BaW7O9 (P4/mmm)

BaW7O9 was built from BaNb7O9 (P4/mmm) by replacing Nb by W.

r2SCAN: meta-GGA DFT (our DFT code), gave the structure
HSE06: hybrid DFT (our DFT code), relaxed for itself
PET-OMAD-S: machine-learned potential, relaxed for itself

Computing times, on virtual CPUs of a shared AMD EPYC server
Method | k-points | One run
r2SCAN (our DFT code) | 8×8×3 | 59 s on 1 CPU
r2SCAN (VASP) | 8×8×3 | not given
r2SCAN (our DFT code, second run) | 8×8×3 | 38 s on 1 CPU
HSE06 (our DFT code) | 8×8×3 | 41 s on 8 CPUs
PET-OMAD-S | n/a | under 1 s on 1 CPU
One run is the wall time to compute the 17-atom cell from scratch, at fixed geometry with those k-points, plus any analysis of its bands, orbitals and charges, which differs between methods.

HSE06 tends to make a metal's bands too wide and its moments too large, so a GGA is often nearer to measurement. The density of states is a broadened average over interpolated bands, and can be 20% or more from the value at the Fermi level itself.

Tetragonal, P4/mmm (No. 123), with a = 4.111 Å, c = 12.118 Å
O 1c (1/2, 1/2, 0), 2e (0, 1/2, 1/2), 2g (0, 0, 0.3276), 4i (0, 1/2, 0.1586)
W 1d (1/2, 1/2, 1/2), 2h (1/2, 1/2, 0.1731), 4i (0, 1/2, 0.3281)
Ba 1a (0, 0, 0)

Property | r2SCAN | HSE06 | PET-OMAD-S
Formation energy (eV/atom) | −1.637 | −1.426 | n/a
Volume per atom (Å³) | 12.05 | 11.91 | 11.91
Bulk modulus (GPa) | n/a | n/a | 247
Density of states within 0.4 eV of E_F (states/eV per atom) | 0.54 | 0.44 | n/a

It has no band gap in r2SCAN, and the states at the Fermi level are mainly W d. It has none in HSE06 either.

At 0 K, PBEsol in our DFT code finds no imaginary vibration at the zone centre.